IrCo2Al (P4/mmm)

IrCo2Al was modelled from MoCo2Al (P4/mmm; itself made from TiCo2Al by substitution) by replacing Mo by Ir.

VASP relaxed the cell in PBE, with PBE PAW potentials (Al, Co, Ir), a 450 eV cutoff, Gaussian smearing of 0.1 eV. A copy was also relaxed with the machine-learned potential SevenNet-0.

Computing times, on virtual CPUs of a shared server
Method | k-points | One run
PBE (VASP) | 15×15×6 | 2.1 min on 1 CPU
r2SCAN (VASP) | 15×15×6 | 15 min on 1 CPU
SevenNet-0 | n/a | under 1 s on 1 CPU
One run is the wall time to compute the 4-atom cell from scratch, at fixed geometry with those k-points, plus any analysis of its bands, orbitals and charges, which differs between methods.

The plasma energy is the unscreened one, from the bands' slopes on the Fermi surface, which was sampled on a fine grid of its own, and not on the k-mesh. It is not the plasmon's energy, which is shifted by transitions between bands. Among metals that have been measured, Drude fits to optical data mostly come within 10% of such values for simple and noble metals. They are up to about 40% lower for transition metals and their compounds, and lower still for strongly correlated ones. The mean over directions is a root mean square. Spin-orbit coupling can matter with Ir: in tests on metals with 5d elements, it lowered the plasma energy by 5% typically and 17% at most. Bulk IrCo2Al was computed with parallel spins. At its relaxed geometry under PBE, the lower of two antiparallel starts ends within 15 meV per magnetic atom, so the true order is left open.

data_IrCo2Al
_symmetry_space_group_name_H-M 'P4/mmm'
_symmetry_Int_Tables_number 123
_cell_length_a 2.771
_cell_length_b 2.771
_cell_length_c 6.39
_cell_angle_alpha 90
_cell_angle_beta 90
_cell_angle_gamma 90
loop_
_atom_site_label
_atom_site_fract_x
_atom_site_fract_y
_atom_site_fract_z
Al1 0 0 0
Co1 0.5 0.5 0.2363
Ir1 0 0 0.5

Method | Formation energy (eV/atom) | Spin moment per atom (μB) | Volume per atom (Å³) | Drude plasma energy (mean over directions), in eV
PBE | −0.213 | 0.66 | 12.27 | 4.78
SevenNet-0 | −0.189 | n/a | 12.28 | n/a

It has no band gap in PBE, and the states at the Fermi level are mainly Co d and Ir d. r2SCAN in the program VASP disagrees on the spin moment per atom, giving 0.87 μB.

At 0 K, PBE finds no imaginary vibration at the zone centre.